WMoTa2 (Pm)

WMoTa2 was modelled from WMoAg2 (Pm; itself made from Mo by substitution) by replacing Ag by Ta.

How was it computed?
We optimised the atoms and lattice with plane-wave PBEsol in VASP, keeping the symmetry. For comparison we relaxed it with the machine-learned potential PET-OMAD-S.

Computing times, on virtual CPUs of a shared server
Method | k-points | One run
PBEsol (VASP) | 15×9×7 | 3.9 min on 1 CPU
r2SCAN+rVV10 (VASP) | 15×9×7 | 13 min on 2 CPUs
PET-OMAD-S | n/a | 1.6 s on 1 CPU
One run is the wall time to compute the 4-atom cell from scratch, at fixed geometry with those k-points, plus any analysis of its bands, orbitals and charges, which differs between methods.

The cell's proportions changed by 35% as it relaxed. The plasma energy is the unscreened one, from the bands' slopes on the Fermi surface, which was sampled on a fine grid of its own, and not on the k-mesh. It is not the plasmon's energy, which is shifted by transitions between bands. Among metals that have been measured, Drude fits to optical data mostly come within 10% of such values for simple and noble metals. They are up to about 40% lower for transition metals and their compounds, and lower still for strongly correlated ones. The mean over directions is a root mean square. Spin-orbit coupling can matter with Ta and W: in tests on metals with 5d elements, it lowered the plasma energy by 5% typically and 17% at most. The product ρλ of resistivity and mean free path follows from the Fermi surface alone, which was sampled on a fine grid of its own, and not on the k-mesh. It assumes one mean free path λ for all electrons, and gives neither ρ nor λ by itself. The smaller it is, the less resistivity a thin film's or wire's surfaces add. As a guide to real films it is rough: among metals that have been measured, fits to resistivity against thickness match it for some, and are larger for most, at times tenfold. The mean over directions is a harmonic one. Spin-orbit coupling can matter with Ta and W: in tests on W and Pt, it raised ρλ by 10 to 25%.

What does the calculation predict?
Method | Formation energy (eV/atom) | Volume per atom (Å³) | Drude plasma energy (mean over directions), in eV | Resistivity times mean free path, ρλ (mean over directions), in 10⁻¹⁶ Ω m²
PBEsol | −0.090 | 16.46 | 7.48 | 6.76
PET-OMAD-S | −0.076 | 16.47 | n/a | n/a

It has no band gap in PBEsol.

What is known of its stability?
At 0 K, PET-OMAD-S finds no imaginary vibration in a supercell of 64 atoms.

Where are the atoms?
The crystal is monoclinic (Pm). Its primitive cell in fractional coordinates:
a, b, c = 2.812, 4.511, 5.282 Å; α, β, γ = 90°, 100.72°, 90°
Mo 0.7473 0.5 0.2522
Ta 0.9904 0 0.0029
Ta 0.2555 0.5 0.7472
W 0.5067 0 0.4977